Computed properties of TiVCSn (P3m1)

TiVCSn was built from GaVCGe (P3m1; itself made from SiC by substitution) by replacing Ge by Sn, then replacing Ga by Ti.

VASP relaxed the cell in PBE, with PBE PAW potentials (C, Ti_sv, V_sv, Sn_d), a 520 eV cutoff, Gaussian smearing of 0.1 eV. A copy was also relaxed with the machine-learned potential PET-OMat-S.

Computing times, on virtual CPUs of a shared server
Method | k-points | One run
PBE (VASP) | 13×13×5 | 93 s on 1 CPU
revTPSS (VASP) | 13×13×5 | 6 min on 1 CPU
PET-OMat-S | n/a | under 1 s on 1 CPU
One run is the wall time to compute the 4-atom cell from scratch, at fixed geometry with those k-points, plus any analysis of its bands, orbitals and charges, which differs between methods.

A machine-learned potential finds that this structure, once disturbed, distorts and gains at least 148 meV per atom. The density of states is a broadened average over interpolated bands, and can be 20% or more from the value at the Fermi level itself. The formation energy's elemental references include diamond-cubic C. The Fermi velocity is from interpolated bands, which at times puts it 10 to 20% too low.

The crystal is trigonal (P3m1). Its primitive cell in fractional coordinates:
a, b, c = 3.24, 3.24, 7.631 Å; α, β, γ = 90°, 90°, 120°
C 0.3333 0.6667 0.8603
V 0.3333 0.6667 0.6191
Ti 0.6667 0.3333 0.9461
Sn 0.6667 0.3333 0.3246

Property | Method and value
Formation energy (eV/atom) | PBE gives 0.094, PET-OMat-S gives 0.093
Volume per atom (Å³) | PBE gives 17.35, PET-OMat-S gives 17.38
Density of states at E_F (states/eV per atom) | PBE gives 0.88
Mean Fermi velocity (10⁵ m/s) | PBE gives 1.9

It has no band gap in PBE, and the states at the Fermi level are mainly V d and Ti d. Local-orbital PBE in the program CP2K has no result, as it failed a test of convergence.

At 0 K, PET-OMat-S finds it unstable against strain. In PBE it is unstable against its elements.